Relaxed structures: WMo3S4Se4

The amount of V in WMo3S4Se4 was varied, by putting it in place of one Mo atom (site 3 of 3) in cells of 48 and 24 atoms. In each cell the atoms and the lattice relaxed.

V substituting for Mo (site 3 of 3) in WMo3S4Se4 (Cm), 8.33% V, spin-polarized, relaxed in PBE+D3(BJ):
48
Lattice="1.0865 6.4419 -5.4624 -1.0861 6.4418 5.4624 12.6301 -1.61 -0.1293" pbc="T T T"
Se 8.681 4.834 -4.746
S 2.405 4.832 -4.2
Se 11.996 4.832 -4.095
S 5.438 4.832 -3.589
S 5.438 8.052 -3.589
Mo 3.744 3.224 -3.019
Mo 3.743 6.442 -3.018
Mo 9.972 4.832 -2.569
Mo 9.973 8.053 -2.57
S 8.272 3.221 -2.004
S 8.271 6.443 -2.004
Se 1.729 3.218 -1.492
Se 1.73 6.442 -1.489
Se 1.73 9.666 -1.491
S 11.319 3.221 -1.39
S 11.318 6.443 -1.39
S 11.32 9.664 -1.391
Se 5.025 3.218 -0.845
Se 5.023 6.442 -0.844
Se 5.026 9.665 -0.845
Mo 3.192 1.614 -0.219
Mo 3.193 4.828 -0.228
Mo 3.193 8.056 -0.228
Mo 3.192 11.269 -0.219
W 9.44 0.001 0.089
W 9.437 3.221 0.089
W 9.437 6.442 0.089
W 9.439 9.663 0.089
Se 7.594 1.609 0.717
Se 7.593 4.831 0.719
Se 7.594 8.054 0.72
S 1.319 1.61 1.262
S 1.347 4.864 1.287
S 1.347 8.019 1.287
Se 10.911 1.613 1.367
Se 10.909 4.832 1.367
Se 10.911 8.051 1.366
S 4.316 4.864 1.883
S 4.317 8.019 1.883
Mo 2.658 3.218 2.443
V 2.66 6.442 2.433
Mo 8.886 4.832 2.893
Mo 8.888 8.052 2.894
S 7.185 3.222 3.459
S 7.187 6.443 3.459
Se 0.689 6.442 3.935
S 10.236 6.441 4.072
Se 3.912 6.442 4.567

V substituting for Mo (site 3 of 3) in WMo3S4Se4 (Cm), 16.7% V, relaxed in PBE+D3(BJ):
24
Lattice="1.0813 3.2231 -5.4671 -1.0811 3.2231 5.4671 12.578 -1.6111 -0.1278" pbc="T T T"
Se 11.954 1.611 -4.104
S 5.384 1.579 -3.582
Mo 3.73 3.223 -3.021
Mo 9.933 1.612 -2.572
S 8.231 3.222 -2.005
Se 1.718 3.223 -1.492
S 11.279 -0.002 -1.394
S 11.277 3.225 -1.393
Se 4.977 0 -0.889
Se 5.01 3.223 -0.848
Mo 3.179 1.62 -0.219
Mo 3.179 4.827 -0.218
W 9.399 0 0.088
W 9.397 3.223 0.089
Se 7.554 1.609 0.72
Se 7.555 4.837 0.721
S 1.339 1.644 1.294
S 1.339 4.803 1.294
Se 10.869 1.612 1.366
S 4.302 1.645 1.885
V 2.65 3.223 2.439
Mo 8.848 1.612 2.895
S 7.151 3.224 3.463
Se 0.684 3.223 3.949
